Mg2La3C (Cmmm)

This crystal was modelled from Mg2Sc3C (Cmmm) by replacing Sc by La.

Method
The geometry is from r2SCAN (VASP, 520 eV cutoff) under symmetry constraints. Values from PBEsol (Quantum ESPRESSO), the machine-learned potential SevenNet-l3i5 and BEEF-vdW (VASP) follow a separate relaxation.

Computing times, on virtual CPUs of a shared Intel Xeon server
Method | k-points | One run
r2SCAN (VASP) | 9×9×12 | not given
PBEsol (Quantum ESPRESSO) | 9×9×12 | 5.7 min on 8 CPUs
BEEF-vdW (VASP) | 9×9×12 | not given
SevenNet-l3i5 | n/a | under 1 s on 1 CPU
One run is the wall time to compute the 6-atom cell from scratch, at fixed geometry with those k-points, plus any analysis of its bands, orbitals and charges, which differs between methods.

The formation energy's elemental references include diamond-cubic C. BEEF-vdW is a GGA with nonlocal correlation for dispersion forces, fitted with surface chemistry in mind. The density of states is a broadened average over interpolated bands, and can be 20% or more from the value at the Fermi level itself.

Structure
data_Mg2La3C
_symmetry_space_group_name_H-M 'Cmmm'
_symmetry_Int_Tables_number 65
_cell_length_a 5.411
_cell_length_b 17.299
_cell_length_c 3.633
_cell_angle_alpha 90
_cell_angle_beta 90
_cell_angle_gamma 90
loop_
_atom_site_label
_atom_site_fract_x
_atom_site_fract_y
_atom_site_fract_z
C1 0 0.5 0
Mg1 0 0.2036 0
La1 0 0 0
La2 0 0.3938 0.5

Properties
Method | Formation energy (eV/atom) | Volume per atom (Å³) | Density of states at E_F (states/eV per atom)
r2SCAN | −0.153 | 28.34 | 0.84
PBEsol | −0.078 | 27.02 | 0.85
SevenNet-l3i5 | −0.133 | 28.14 | n/a
BEEF-vdW | −0.111 | 28.34 | 0.93

It has no band gap in r2SCAN, and the states at the Fermi level are mainly La d.

Stability
At 0 K, SevenNet-l3i5 finds it unstable against strain.